BeCdGe2Bi4 (I-4)

BeCdGe2Bi4 was built from BeCdGe2As4 (I-4) by replacing As by Bi.

How was it computed?
Structure relaxed by r2SCAN in a DFT program. Relaxed separately: PBEsol, the machine-learned potential SevenNet-0 and the hybrid HISS.

Computing times, on virtual CPUs of a shared AMD EPYC server
Method | k-points | One run
r2SCAN | 9×9×9 | 2.9 min on 2 CPUs
PBEsol | 9×9×9 | 2.8 min on 1 CPU
r2SCAN+SOC | 9×9×9 | 2.6 min on 6 CPUs
HISS | 9×9×9 | 1.8 min on 16 CPUs
HSE06 | 9×9×9 | 2 min on 16 CPUs
SevenNet-0 | n/a | under 1 s on 1 CPU
One run is the wall time to compute the 8-atom cell from scratch, at fixed geometry with those k-points, plus any analysis of its bands, orbitals and charges, which differs between methods.

HISS tends to make a metal's bands too wide and its moments too large, so a GGA is often nearer to measurement. HISS is a doubly range-separated hybrid on PBE, with exact exchange only at middle range. The density of states is a broadened average over interpolated bands, and can be 20% or more from the value at the Fermi level itself.

Where are the atoms?
The crystal is tetragonal (I-4). Its primitive cell in POSCAR format:
BeCdGe2Bi4
1.0
6.3168 0 4.4594
6.3168 0 -4.4594
-6.3168 4.4594 0
Be Ge Bi Cd
1 2 4 1
Direct
0 0 0
0.5 0.5 0
0.75 0.25 0.5
0.6551 0.1246 0.0132
0.8754 0.8886 0.5305
0.1114 0.6419 0.9868
0.3581 0.3449 0.4695
0.25 0.75 0.5

What does the calculation predict?
Formation energy (eV/atom): r2SCAN gives 0.204, PBEsol gives 0.246, SevenNet-0 gives 0.236
Volume per atom (Å³): r2SCAN gives 31.40, PBEsol gives 30.82, SevenNet-0 gives 32.75, HISS gives 30.65
Bulk modulus (GPa): SevenNet-0 gives 36
Density of states at E_F (states/eV per atom): r2SCAN gives 0.09, PBEsol gives 0.14, HISS gives 0.02
Highest phonon at Γ (cm⁻¹): r2SCAN gives 400, PBEsol gives 409, SevenNet-0 gives 284

It has no band gap in r2SCAN. It has none in HISS or HSE06 either.

What is known of its stability?
At 0 K, r2SCAN finds no imaginary vibration at the zone centre. In r2SCAN it is unstable against its elements.